Relaxed structures: Nb2WSi3C6

A uniaxial stress strained Nb2WSi3C6 along [1-100]. Positive strain is tensile. Indices refer to the conventional cell of the ordered crystal (P3m1). The atoms and the rest of the lattice relaxed, so that the only stress is the imposed one.

Nb2WSi3C6 (P3m1), relaxed in r2SCAN (VASP):
{"group": "P3m1", "cell": {"a": 3.185, "c": 16.391}, "sites": [["C", "1a", 0, 0, 0.1858], ["C", "1a", 0, 0, 0.5554], ["C", "1b", "1/3", "2/3", 0.369], ["C", "1b", "1/3", "2/3", 0.8817], ["C", "1c", "2/3", "1/3", 0.0347], ["C", "1c", "2/3", "1/3", 0.7304], ["Nb", "1a", 0, 0, 0.3193], ["Nb", "1b", "1/3", "2/3", 0.497], ["Si", "1b", "1/3", "2/3", 0.9989], ["Si", "1c", "2/3", "1/3", 0.1523], ["Si", "1c", "2/3", "1/3", 0.8465], ["W", "1a", 0, 0, 0.6751]]}

Nb2WSi3C6 (P3m1), relaxed in PBEsol (VASP):
{"group": "P3m1", "cell": {"a": 3.174, "c": 16.345}, "sites": [["C", "1a", 0, 0, 0.1867], ["C", "1a", 0, 0, 0.5548], ["C", "1b", "1/3", "2/3", 0.3688], ["C", "1b", "1/3", "2/3", 0.8817], ["C", "1c", "2/3", "1/3", 0.0351], ["C", "1c", "2/3", "1/3", 0.73], ["Nb", "1a", 0, 0, 0.3195], ["Nb", "1b", "1/3", "2/3", 0.4961], ["Si", "1b", "1/3", "2/3", 0.9993], ["Si", "1c", "2/3", "1/3", 0.1531], ["Si", "1c", "2/3", "1/3", 0.8466], ["W", "1a", 0, 0, 0.6745]]}

Nb2WSi3C6 (P3m1), -2% uniaxial strain along [1-100], relaxed in r2SCAN (VASP):
{"group": "Cm", "cell": {"a": 5.406, "b": 3.204, "c": 16.456, "beta": 90.05}, "sites": [["C", "2a", 0.002, 0, 0.8146], ["C", "2a", 0.1645, 0.5, 0.9654], ["C", "2a", 0.1648, 0.5, 0.2687], ["C", "2a", 0.3272, 0, 0.118], ["C", "2a", 0.3409, 0, 0.6307], ["C", "2a", 0.4994, 0.5, 0.444], ["Nb", "2a", 0.0033, 0, 0.6815], ["Nb", "2a", 0.3369, 0, 0.5033], ["Si", "2a", 0.1625, 0.5, 0.1532], ["Si", "2a", 0.1668, 0.5, 0.8483], ["Si", "2a", 0.3294, 0, 0.0013], ["W", "2a", 0.0024, 0, 0.3248]]}

Nb2WSi3C6 (P3m1), -2% uniaxial strain along [1-100], relaxed in PBEsol (VASP):
{"group": "Cm", "cell": {"a": 5.387, "b": 3.193, "c": 16.414, "beta": 90.04}, "sites": [["C", "2a", 0.0031, 0, 0.8136], ["C", "2a", 0.1653, 0.5, 0.9649], ["C", "2a", 0.1653, 0.5, 0.2691], ["C", "2a", 0.3274, 0, 0.1179], ["C", "2a", 0.3403, 0, 0.6309], ["C", "2a", 0.4977, 0.5, 0.4447], ["Nb", "2a", 0.0026, 0, 0.6814], ["Nb", "2a", 0.3351, 0, 0.5042], ["Si", "2a", 0.163, 0.5, 0.1531], ["Si", "2a", 0.1674, 0.5, 0.8475], ["Si", "2a", 0.3298, 0, 0.0009], ["W", "2a", 0.0029, 0, 0.3254]]}

Nb2WSi3C6 (P3m1), -1% uniaxial strain along [1-100], relaxed in r2SCAN (VASP):
{"group": "Cm", "cell": {"a": 5.461, "b": 3.194, "c": 16.425, "beta": 90.02}, "sites": [["C", "2a", 0.0008, 0, 0.8144], ["C", "2a", 0.1655, 0.5, 0.9653], ["C", "2a", 0.1657, 0.5, 0.2691], ["C", "2a", 0.3303, 0, 0.1181], ["C", "2a", 0.3371, 0, 0.6309], ["C", "2a", 0.4999, 0.5, 0.4443], ["Nb", "2a", 0.0017, 0, 0.6811], ["Nb", "2a", 0.3353, 0, 0.5032], ["Si", "2a", 0.1645, 0.5, 0.1533], ["Si", "2a", 0.1666, 0.5, 0.848], ["Si", "2a", 0.3314, 0, 0.0012], ["W", "2a", 0.0011, 0, 0.3249]]}

Nb2WSi3C6 (P3m1), -1% uniaxial strain along [1-100], relaxed in PBEsol (VASP):
{"group": "Cm", "cell": {"a": 5.442, "b": 3.183, "c": 16.381, "beta": 90.02}, "sites": [["C", "2a", 0.0014, 0, 0.8135], ["C", "2a", 0.1659, 0.5, 0.9649], ["C", "2a", 0.1659, 0.5, 0.2695], ["C", "2a", 0.3304, 0, 0.1181], ["C", "2a", 0.3368, 0, 0.6311], ["C", "2a", 0.4992, 0.5, 0.4449], ["Nb", "2a", 0.0014, 0, 0.681], ["Nb", "2a", 0.3345, 0, 0.504], ["Si", "2a", 0.1648, 0.5, 0.1533], ["Si", "2a", 0.1669, 0.5, 0.8472], ["Si", "2a", 0.3315, 0, 0.0008], ["W", "2a", 0.0013, 0, 0.3255]]}

Nb2WSi3C6 (P3m1), +1% uniaxial strain along [1-100], relaxed in r2SCAN (VASP):
{"group": "Cm", "cell": {"a": 5.572, "b": 3.177, "c": 16.356, "beta": 90.01}, "sites": [["C", "2a", 0.0013, 0, 0.186], ["C", "2a", 0.164, 0.5, 0.8815], ["C", "2a", 0.1696, 0.5, 0.3689], ["C", "2a", 0.3323, 0, 0.73], ["C", "2a", 0.3325, 0, 0.0348], ["C", "2a", 0.4997, 0.5, 0.5552], ["Nb", "2a", 0.0011, 0, 0.3198], ["Nb", "2a", 0.1682, 0.5, 0.4971], ["Si", "2a", 0.1651, 0.5, 0.999], ["Si", "2a", 0.3313, 0, 0.8464], ["Si", "2a", 0.3338, 0, 0.1526], ["W", "2a", 0.001, 0, 0.675]]}

Nb2WSi3C6 (P3m1), +1% uniaxial strain along [1-100], relaxed in PBEsol (VASP):
{"group": "Cm", "cell": {"a": 5.552, "b": 3.165, "c": 16.307, "beta": 90.0}, "sites": [["C", "2a", 0.0016, 0, 0.8131], ["C", "2a", 0.1639, 0.5, 0.1185], ["C", "2a", 0.1698, 0.5, 0.6314], ["C", "2a", 0.3325, 0, 0.2705], ["C", "2a", 0.3327, 0, 0.9648], ["C", "2a", 0.4992, 0.5, 0.4455], ["Nb", "2a", 0.0011, 0, 0.6801], ["Nb", "2a", 0.1678, 0.5, 0.5037], ["Si", "2a", 0.1651, 0.5, 0.0006], ["Si", "2a", 0.3315, 0, 0.1536], ["Si", "2a", 0.3338, 0, 0.8466], ["W", "2a", 0.0011, 0, 0.3255]]}

Nb2WSi3C6 (P3m1), +2% uniaxial strain along [1-100], relaxed in r2SCAN (VASP):
{"group": "Cm", "cell": {"a": 5.627, "b": 3.169, "c": 16.318, "beta": 90.01}, "sites": [["C", "2a", 0.0026, 0, 0.1863], ["C", "2a", 0.1616, 0.5, 0.8813], ["C", "2a", 0.1722, 0.5, 0.3687], ["C", "2a", 0.3316, 0, 0.7295], ["C", "2a", 0.3318, 0, 0.0349], ["C", "2a", 0.499, 0.5, 0.5549], ["Nb", "2a", 0.0019, 0, 0.3203], ["Nb", "2a", 0.1693, 0.5, 0.4973], ["Si", "2a", 0.1639, 0.5, 0.999], ["Si", "2a", 0.3295, 0, 0.8461], ["Si", "2a", 0.3343, 0, 0.1529], ["W", "2a", 0.0022, 0, 0.675]]}

Nb2WSi3C6 (P3m1), +2% uniaxial strain along [1-100], relaxed in PBEsol (VASP):
{"group": "Cm", "cell": {"a": 5.607, "b": 3.157, "c": 16.266, "beta": 90.01}, "sites": [["C", "2a", 0.0034, 0, 0.1872], ["C", "2a", 0.1614, 0.5, 0.8813], ["C", "2a", 0.1723, 0.5, 0.3685], ["C", "2a", 0.3315, 0, 0.729], ["C", "2a", 0.3322, 0, 0.0352], ["C", "2a", 0.4985, 0.5, 0.5543], ["Nb", "2a", 0.0018, 0, 0.3204], ["Nb", "2a", 0.1688, 0.5, 0.4965], ["Si", "2a", 0.1638, 0.5, 0.9994], ["Si", "2a", 0.3296, 0, 0.8462], ["Si", "2a", 0.3346, 0, 0.1537], ["W", "2a", 0.0021, 0, 0.6744]]}

Nb2WSi3C6 (P3m1), +2% uniaxial strain along [1-100], other dimensions held, relaxed in r2SCAN (VASP):
{"group": "Cm", "cell": {"a": 5.627, "b": 3.185, "c": 16.394, "beta": 90.0}, "sites": [["C", "2a", 0.0019, 0, 0.8135], ["C", "2a", 0.1626, 0.5, 0.1188], ["C", "2a", 0.1712, 0.5, 0.6311], ["C", "2a", 0.3317, 0, 0.2707], ["C", "2a", 0.332, 0, 0.9651], ["C", "2a", 0.4996, 0.5, 0.445], ["Nb", "2a", 0.0016, 0, 0.6795], ["Nb", "2a", 0.1691, 0.5, 0.5026], ["Si", "2a", 0.1644, 0.5, 0.0011], ["Si", "2a", 0.3302, 0, 0.1541], ["Si", "2a", 0.334, 0, 0.8472], ["W", "2a", 0.0015, 0, 0.3251]]}

Nb2WSi3C6 (P3m1), +2% uniaxial strain along [1-100], other dimensions held, relaxed in PBEsol (VASP):
{"group": "Cm", "cell": {"a": 5.607, "b": 3.174, "c": 16.345, "beta": 90.0}, "sites": [["C", "2a", 0.0025, 0, 0.8126], ["C", "2a", 0.1626, 0.5, 0.1188], ["C", "2a", 0.1711, 0.5, 0.6314], ["C", "2a", 0.3319, 0, 0.2713], ["C", "2a", 0.3324, 0, 0.9648], ["C", "2a", 0.4989, 0.5, 0.4456], ["Nb", "2a", 0.0014, 0, 0.6793], ["Nb", "2a", 0.1685, 0.5, 0.5034], ["Si", "2a", 0.1644, 0.5, 0.0007], ["Si", "2a", 0.3305, 0, 0.154], ["Si", "2a", 0.3343, 0, 0.8463], ["W", "2a", 0.0016, 0, 0.3257]]}
